Relaxed structures: LiFeSn2O6

In LiFeSn2O6, one Fe atom in 4 was replaced by Ru or Cd. All runs used one cell of 40 atoms, in which the atoms and the lattice relaxed.

LiFeSn2O6 (C2/c), spin-polarized, not the ground state, relaxed in r2SCAN:
{"group": "C2/c", "cell": {"a": 11.42, "b": 7.66, "c": 5.941, "beta": 111.75}, "sites": [["Fe", "4e", 0, 0.4305, 0.25], ["Li", "4e", 0, 0.1868, 0.75], ["O", "8f", 0.0716, 0.3699, 0.6138], ["O", "8f", 0.1482, 0.0644, 0.9434], ["O", "8f", 0.1753, 0.3385, 0.2962], ["Sn", "8f", 0.2422, 0.0903, 0.3004]]}

Ru substituting for Fe in LiFeSn2O6 (C2/c), 1 in 4, spin-polarized, not the ground state, relaxed in r2SCAN:
{"group": "C2", "cell": {"a": 13.08, "b": 7.659, "c": 11.468, "beta": 122.44}, "sites": [["Fe", "2b", 0, 0.1933, 0.5], ["Fe", "4c", 0.2497, 0.0535, 0.7489], ["Li", "2a", 0, 0.3154, 0], ["Li", "2b", 0, 0.8125, 0.5], ["Li", "4c", 0.2496, 0.9378, 0.2512], ["O", "4c", 0.0199, 0.7871, 0.8426], ["O", "4c", 0.0219, 0.2862, 0.3475], ["O", "4c", 0.0667, 0.4982, 0.1412], ["O", "4c", 0.0678, 0.9937, 0.6395], ["O", "4c", 0.0961, 0.1903, 0.9483], ["O", "4c", 0.0973, 0.6872, 0.4525], ["O", "4c", 0.1529, 0.0621, 0.3013], ["O", "4c", 0.154, 0.5611, 0.8006], ["O", "4c", 0.1817, 0.2546, 0.6096], ["O", "4c", 0.1831, 0.7515, 0.111], ["O", "4c", 0.226, 0.9627, 0.9027], ["O", "4c", 0.2264, 0.463, 0.4028], ["Ru", "2a", 0, 0.699, 0], ["Sn", "4c", 0.0251, 0.5357, 0.2862], ["Sn", "4c", 0.0256, 0.0377, 0.7825], ["Sn", "4c", 0.225, 0.2146, 0.4672], ["Sn", "4c", 0.2253, 0.713, 0.9664]]}

Ru substituting for Fe in LiFeSn2O6 (C2/c), 1 in 4, spin-polarized, not the ground state, relaxed in PBEsol:
{"group": "C2", "cell": {"a": 13.097, "b": 7.662, "c": 11.51, "beta": 122.64}, "sites": [["Fe", "2b", 0, 0.1916, 0.5], ["Fe", "4c", 0.2483, 0.054, 0.7471], ["Li", "2a", 0, 0.3138, 0], ["Li", "2b", 0, 0.8116, 0.5], ["Li", "4c", 0.2496, 0.9379, 0.2513], ["O", "4c", 0.0198, 0.7867, 0.8463], ["O", "4c", 0.0217, 0.2848, 0.3473], ["O", "4c", 0.065, 0.4986, 0.138], ["O", "4c", 0.0677, 0.9921, 0.6392], ["O", "4c", 0.0956, 0.1925, 0.948], ["O", "4c", 0.0971, 0.6892, 0.4511], ["O", "4c", 0.1533, 0.0599, 0.3022], ["O", "4c", 0.154, 0.5614, 0.8007], ["O", "4c", 0.1795, 0.751, 0.1097], ["O", "4c", 0.181, 0.255, 0.6101], ["O", "4c", 0.2255, 0.4633, 0.401], ["O", "4c", 0.2257, 0.9652, 0.9026], ["Ru", "2a", 0, 0.6966, 0], ["Sn", "4c", 0.0258, 0.5352, 0.2856], ["Sn", "4c", 0.0261, 0.0383, 0.7823], ["Sn", "4c", 0.2243, 0.2144, 0.4678], ["Sn", "4c", 0.2252, 0.7139, 0.9669]]}

Cd substituting for Fe in LiFeSn2O6 (C2/c), 1 in 4, spin-polarized, not the ground state, relaxed in r2SCAN:
{"group": "C2", "cell": {"a": 13.232, "b": 7.66, "c": 11.451, "beta": 122.48}, "sites": [["Cd", "2a", 0, 0.7231, 0], ["Fe", "2b", 0, 0.1915, 0.5], ["Fe", "4c", 0.2498, 0.5619, 0.2474], ["Li", "2a", 0, 0.3181, 0], ["Li", "2b", 0, 0.8089, 0.5], ["Li", "4c", 0.2457, 0.4412, 0.7451], ["O", "4c", 0.0244, 0.2843, 0.3518], ["O", "4c", 0.0309, 0.7901, 0.837], ["O", "4c", 0.0702, 0.9972, 0.6381], ["O", "4c", 0.0783, 0.4905, 0.1531], ["O", "4c", 0.097, 0.6814, 0.4539], ["O", "4c", 0.0981, 0.1831, 0.9514], ["O", "4c", 0.1502, 0.0636, 0.2958], ["O", "4c", 0.1514, 0.5538, 0.7998], ["O", "4c", 0.1845, 0.2499, 0.6111], ["O", "4c", 0.2038, 0.7585, 0.1212], ["O", "4c", 0.2317, 0.9616, 0.8997], ["O", "4c", 0.2328, 0.4623, 0.4126], ["Sn", "4c", 0.0255, 0.0414, 0.7799], ["Sn", "4c", 0.0259, 0.5348, 0.2847], ["Sn", "4c", 0.2248, 0.7137, 0.9619], ["Sn", "4c", 0.2271, 0.2098, 0.4663]]}
